Ti2CrCN2 (Fmm2)

The starting structure is that of TiN (Fm-3m), with 1/3 of the N replaced by C and 1/3 of the Ti replaced by Cr in one ordered arrangement.

The geometry is from r2SCAN (our DFT code, 500 eV cutoff) under symmetry constraints. Values from the hybrid HSE06 (our DFT code) and PBEsol (our DFT code) follow a separate relaxation.

Computing times, on virtual CPUs of a shared AMD EPYC server
Method | k-points | One run
r2SCAN (our DFT code) | 8×8×8 | 1.8 min on 2 CPUs
r2SCAN (VASP) | 8×8×8 | not given
PBEsol (our DFT code) | 8×8×8 | 1.9 min on 1 CPU
MS-B86bl (VASP) | 8×8×8 | not given
r2SCAN+rVV10 (our DFT code) | 8×8×8 | 2.7 min on 2 CPUs
HSE06 (our DFT code) | 8×8×8 | 87 s on 16 CPUs
PBEsol+DMFT (w2dynamics) | 16×16×16 | not given
One run is the wall time to compute the 12-atom cell from scratch, at fixed geometry with those k-points, plus any analysis of its bands, orbitals and charges, which differs between methods. DMFT's k-points and times are for primitive cells, which can have fewer atoms, and one run covers its bands and all the iterations of its loop.

To within 0.02 Å, the relaxed crystal has the higher symmetry I4mm. In a test of crystals so near a higher symmetry, about one in twenty had stopped over 1 meV per atom short of its minimum. r2SCAN tends to overstate a metal's moments. The formation energy's elemental references include diamond-cubic C. HSE06 tends to make a metal's bands too wide and its moments too large, so a GGA is often nearer to measurement. The density of states is a broadened average over interpolated bands, and can be 20% or more from the value at the Fermi level itself. Bulk Ti2CrCN2 was computed with one antiparallel order, which can lower its symmetry. At its relaxed geometry under PBEsol, the parallel order ends about 60 meV per magnetic atom higher, and no other order was tried. That test may not hold for r2SCAN, which finds much larger moments.

The crystal is orthorhombic, Fmm2 (No. 42), with a = 4.236 Å, b = 4.237 Å, c = 12.650 Å. Its sites are C 4a (0, 0, 0.1657); N 4a (0, 0, 0.8355), 4a (0, 0, 0.4989); Ti 4a (0, 0, 0.3346), 4a (0, 0, 0.6632); Cr 4a (0, 0, 0.0021).

At 0 K, the machine-learned potential PET-OMat-S finds no imaginary vibration in a supercell of 48 atoms.

Property | r2SCAN | HSE06 | PBEsol
Formation energy (eV/atom) | −1.292 | −1.217 | −1.170
Volume per atom (Å³) | 9.46 | 9.36 | 9.17
Density of states within 0.4 eV of E_F (states/eV per atom) | 0.28 | 0.19 | 0.35

It has no band gap in r2SCAN, and the states at the Fermi level are mainly Ti d and Cr d. It has none in HSE06 either. Dynamical mean-field theory (PBEsol+DMFT in w2dynamics; U = 5.7 eV and J = 0.7 eV on Cr d; U = 4.6 eV and J = 0.57 eV on Ti d; a static U of 6 eV on N p) describes the paramagnet at 600 K. Such results depend on U and J, and some true Mott insulators stay metals. The paramagnet is a bad metal, in which d electrons of Cr scatter too strongly to form quasiparticles, so it has no mass enhancement. It has unscreened d moments of up to 2.4 μB.